Relaxed structures: Pt3PdGeSi3

The amount of Ga in Pt3PdGeSi3 was varied, by putting it in place of one Si atom (next to 2 Ge, 1 Pd and 5 Pt) in cells of 32 and 16 atoms. In each cell the atoms and the lattice relaxed.

Pt3PdGeSi3 (Pm), relaxed in PBEsol (VASP):
{"group": "Pm", "cell": {"a": 5.621, "b": 3.587, "c": 6.003, "beta": 90.09}, "sites": [["Ge", "1a", 0.1807, 0, 0.5851], ["Pd", "1b", 0.9946, 0.5, 0.8159], ["Pt", "1a", 0.5043, 0, 0.3011], ["Pt", "1a", 0.9977, 0, 0.1862], ["Pt", "1b", 0.5078, 0.5, 0.6976], ["Si", "1a", 0.6779, 0, 0.9179], ["Si", "1b", 0.3182, 0.5, 0.0816], ["Si", "1b", 0.8188, 0.5, 0.4146]]}

Pt3PdGeSi3 (Pm), relaxed in LAK (VASP):
{"group": "Pm", "cell": {"a": 5.739, "b": 3.603, "c": 6.128, "beta": 90.13}, "sites": [["Ge", "1a", 0.1818, 0, 0.5776], ["Pd", "1b", 0.0033, 0.5, 0.8141], ["Pt", "1a", 0.4966, 0, 0.295], ["Pt", "1a", 0.987, 0, 0.1895], ["Pt", "1b", 0.5172, 0.5, 0.704], ["Si", "1a", 0.6749, 0, 0.924], ["Si", "1b", 0.3208, 0.5, 0.0781], ["Si", "1b", 0.8184, 0.5, 0.4176]]}

Ga substituting for Si (next to 2 Ge, 1 Pd and 5 Pt) in Pt3PdGeSi3 (Pm), 8.33% Ga, relaxed in PBEsol (VASP):
32
Lattice="-5.617 0 6.0149 5.6391 0 6.0358 -5.6281 7.1585 -0.0104" pbc="T T T"
Pt -2.756 1.79 1.797
Pt -2.769 5.362 1.812
Ge -4.609 3.553 2.511
Ge -4.606 7.152 2.488
Si -1.02 1.79 3.519
Si -6.646 5.355 3.512
Si -1.018 5.383 3.523
Pt -2.771 0.006 4.2
Pt -2.771 3.574 4.2
Pt -2.806 7.119 4.215
Pt -5.588 3.649 4.935
Pt -0.014 3.582 4.893
Pt -5.643 7.156 4.882
Si -3.851 1.79 5.512
Si 1.813 1.79 5.515
Si -3.824 5.363 5.548
Si -1.795 0.009 6.52
Si -7.419 3.585 6.486
Si -1.795 3.57 6.52
Si -1.791 7.153 6.496
Pd -5.655 1.79 7.122
Pd -0.003 1.79 7.093
Pd -0.019 5.338 7.161
Pd -5.647 5.4 7.151
Pt -2.804 1.79 7.786
Pt -2.758 5.376 7.837
Ge 1.03 0.027 8.547
Ge -4.595 3.585 8.513
Ga -1.006 1.79 9.563
Pt -2.795 3.619 10.24
Pt -5.577 7.089 10.961
Si -3.813 5.375 11.574

Ga substituting for Si (next to 2 Ge, 1 Pd and 5 Pt) in Pt3PdGeSi3 (Pm), 16.7% Ga, relaxed in PBEsol (VASP):
16
Lattice="-5.6156 3.5779 -0.0133 5.6156 3.5779 0.0133 -0.014 -3.5779 -6.0512" pbc="T T T"
Si -1.809 0.02 -5.572
Si 3.807 -0.02 -5.558
Pd -0.051 -1.789 -4.94
Pd -0.022 1.789 -4.93
Pt -2.83 1.789 -4.286
Pt 2.853 1.789 -4.235
Ge 1.001 0.002 -3.52
Ge 1.001 3.576 -3.52
Ga -1.024 1.789 -2.505
Si 4.575 1.789 -2.506
Pt 2.817 3.539 -1.81
Pt -2.799 3.616 -1.823
Pt 0.017 -0.073 -1.098
Pt 0.017 3.651 -1.098
Si 1.744 1.789 -0.494
Si 1.823 5.367 -0.487

Ga substituting for Si (next to 2 Ge, 1 Pd and 5 Pt) in Pt3PdGeSi3 (Pm), 16.7% Ga, relaxed in LAK (VASP):
16
Lattice="-5.7248 3.6012 -0.0211 5.7248 3.6012 0.0211 -0.0224 -3.6012 -6.188" pbc="T T T"
Si -1.866 0.02 -5.742
Si 3.859 -0.02 -5.721
Pd -0.012 -1.801 -5.044
Pd 0.019 1.801 -5.009
Pt -2.855 1.801 -4.448
Pt 2.957 1.801 -4.38
Ge 1.023 -0.005 -3.551
Ge 1.023 3.606 -3.551
Ga -1.063 1.801 -2.57
Si 4.645 1.801 -2.571
Pt -2.889 3.643 -1.835
Pt 2.836 3.56 -1.814
Pt -0.028 -0.101 -1.13
Pt -0.028 3.702 -1.13
Si 1.788 1.801 -0.487
Si 1.862 5.402 -0.479
